Computed properties of TaNb3Si3Ge (Pm)

This crystal was modelled from TaTi3Si3Ge (Pm; itself made from TiSi by substitution) by replacing Ti by Nb.

VASP relaxed the cell in PBEsol, with PBE PAW potentials (Si, Ge_d, Nb_sv, Ta_pv), a 500 eV cutoff, Gaussian smearing of 0.1 eV. A copy was also relaxed with the machine-learned potential PET-MAD-S 1.6.

Computing times, on virtual CPUs of a shared Intel Xeon server
Method | k-points | One run
PBEsol (VASP) | 8×10×5 | 3.5 min on 4 CPUs
rSCAN (VASP) | 8×10×5 | 6 min on 4 CPUs
PET-MAD-S 1.6 | n/a | under 1 s on 1 CPU
One run is the wall time to compute the 8-atom cell from scratch, at fixed geometry with those k-points, plus any analysis of its bands, orbitals and charges, which differs between methods.

An atom moved by 1.0 Å as the cell relaxed, so its bonds may not be those that it was built with. The cell's proportions changed by 22% as it relaxed. The density of states is a broadened average over interpolated bands, and can be 20% or more from the value at the Fermi level itself.

The crystal is monoclinic (Pm). Its primitive cell in JSON:
{"lattice_angstrom": [[5.0206, 0.0, 0.0], [0.0, -3.3272, 0.0], [0.0031, 0.0, -7.6707]], "species": ["Si", "Si", "Si", "Nb", "Nb", "Nb", "Ge", "Ta"], "fractional": [[0.359, 0.0, 0.2496], [0.6391, 0.0, 0.7496], [0.7522, 0.5, 0.2498], [0.4416, 0.5, 0.5241], [0.4435, 0.5, 0.9752], [0.9575, 0.0, 0.0307], [0.0426, 0.5, 0.7511], [0.9585, 0.0, 0.47]]}

Property | PBEsol | PET-MAD-S 1.6
Formation energy (eV/atom) | −0.391 | −0.354
Volume per atom (Å³) | 16.02 | 16.35
Bulk modulus (GPa) | n/a | 166
Density of states at E_F (states/eV per atom) | 0.46 | n/a

It has no band gap in PBEsol, and the states at the Fermi level are mainly Nb d.

At 0 K, PET-MAD-S 1.6 finds no imaginary vibration in a supercell of 64 atoms.